Relaxed structures: CaSe2

In CaSe2, every Ca atom was replaced by Mg or Sr. Each began in the structure of CaSe2, and the atoms and the lattice relaxed within its symmetry.

CaSe2 (C2/c), relaxed in PBEsol (VASP):
{"group": "C2/c", "cell": {"a": 9.288, "b": 4.497, "c": 8.284, "beta": 120.26}, "sites": [["Ca", "4e", 0, 0.1222, 0.75], ["Se", "8f", 0.1543, 0.3852, 0.5361]]}

CaSe2 (C2/c), relaxed in r2SCAN-L (VASP):
{"group": "C2/c", "cell": {"a": 9.487, "b": 4.522, "c": 8.419, "beta": 120.98}, "sites": [["Ca", "4e", 0, 0.1262, 0.75], ["Se", "8f", 0.1564, 0.3818, 0.5345]]}

CaSe2 (C2/c), relaxed in optB88-vdW (SIESTA):
{"group": "C2/c", "cell": {"a": 9.586, "b": 4.525, "c": 8.431, "beta": 121.37}, "sites": [["Ca", "4e", 0, 0.1255, 0.75], ["Se", "8f", 0.1561, 0.3863, 0.5389]]}

MgSe2 (C2/c), relaxed in PBEsol (VASP):
{"group": "C2/c", "cell": {"a": 9.987, "b": 4.046, "c": 7.38, "beta": 103.74}, "sites": [["Mg", "4e", 0, 0.1937, 0.25], ["Se", "8f", 0.1277, 0.296, 0.9716]]}

SrSe2 (C2/c), relaxed in PBEsol (VASP):
{"group": "C2/c", "cell": {"a": 9.353, "b": 4.686, "c": 8.755, "beta": 118.64}, "sites": [["Se", "8f", 0.1517, 0.3823, 0.5319], ["Sr", "4e", 0, 0.121, 0.75]]}

SrSe2 (C2/c), relaxed in r2SCAN-L (VASP):
{"group": "C2/c", "cell": {"a": 9.632, "b": 4.745, "c": 8.831, "beta": 119.33}, "sites": [["Se", "8f", 0.156, 0.3774, 0.531], ["Sr", "4e", 0, 0.1264, 0.75]]}

SrSe2 (C2/c), relaxed in optB88-vdW (SIESTA):
{"group": "C2/c", "cell": {"a": 9.675, "b": 4.724, "c": 8.831, "beta": 119.42}, "sites": [["Se", "8f", 0.1537, 0.3831, 0.535], ["Sr", "4e", 0, 0.1223, 0.75]]}

SrSe2 (C2/c), held on the lattice of CaSe2, relaxed in PBEsol (VASP):
{"group": "C2/c", "cell": {"a": 9.221, "b": 4.506, "c": 8.341, "beta": 120.68}, "sites": [["Se", "8f", 0.1533, 0.3803, 0.5367], ["Sr", "4e", 0, 0.1223, 0.75]]}

SrSe2 (C2/c), held on the lattice of CaSe2, relaxed in r2SCAN-L (VASP):
{"group": "C2/c", "cell": {"a": 9.455, "b": 4.527, "c": 8.422, "beta": 120.96}, "sites": [["Se", "8f", 0.1566, 0.377, 0.5366], ["Sr", "4e", 0, 0.1257, 0.75]]}
